Relaxed structures: Zr3CN2

One point defect at a time was put into Zr3CN2: N-on-C antisite; N vacancy. The perfect cell has 24 atoms. Its lattice was held, and the atoms relaxed.

Zr3CN2 (P-3m1), relaxed in PBE (Quantum ESPRESSO):
{"group": "P-3m1", "cell": {"a": 3.28, "c": 8.019}, "sites": [["C", "1a", 0, 0, 0], ["N", "2d", "1/3", "2/3", 0.3388], ["Zr", "1b", 0, 0, 0.5], ["Zr", "2d", "1/3", "2/3", 0.8352]]}

A neutral N-on-C antisite in Zr3CN2 (P-3m1), 24-atom cell, relaxed in PBE (Quantum ESPRESSO):
{"group": "P-3m1", "cell": {"a": 6.559, "c": 8.019}, "sites": [["C", "3e", 0, 0.5, 0], ["N", "1a", 0, 0, 0], ["N", "2d", "1/3", "2/3", 0.336], ["N", "6i", 0.166, 0.332, 0.6622], ["Zr", "1b", 0, 0, 0.5], ["Zr", "2d", "1/3", "2/3", 0.8344], ["Zr", "3f", 0, 0.5, 0.5], ["Zr", "6i", 0.1677, 0.3354, 0.1652]]}

A neutral N vacancy in Zr3CN2 (P-3m1), 24-atom cell, relaxed in PBE (Quantum ESPRESSO):
{"group": "P3m1", "cell": {"a": 6.559, "c": 8.019}, "sites": [["C", "1c", "2/3", "1/3", 0.0024], ["C", "3d", 0.166, 0.332, 0], ["N", "1b", "1/3", "2/3", 0.6615], ["N", "3d", 0.3326, 0.1663, 0.661], ["N", "3d", 0.5004, 0.0009, 0.3382], ["Zr", "1a", 0, 0, 0.838], ["Zr", "1b", "1/3", "2/3", 0.1662], ["Zr", "1c", "2/3", "1/3", 0.4966], ["Zr", "3d", 0.0007, 0.5003, 0.8335], ["Zr", "3d", 0.1712, 0.3424, 0.5038], ["Zr", "3d", 0.3418, 0.1709, 0.1621]]}
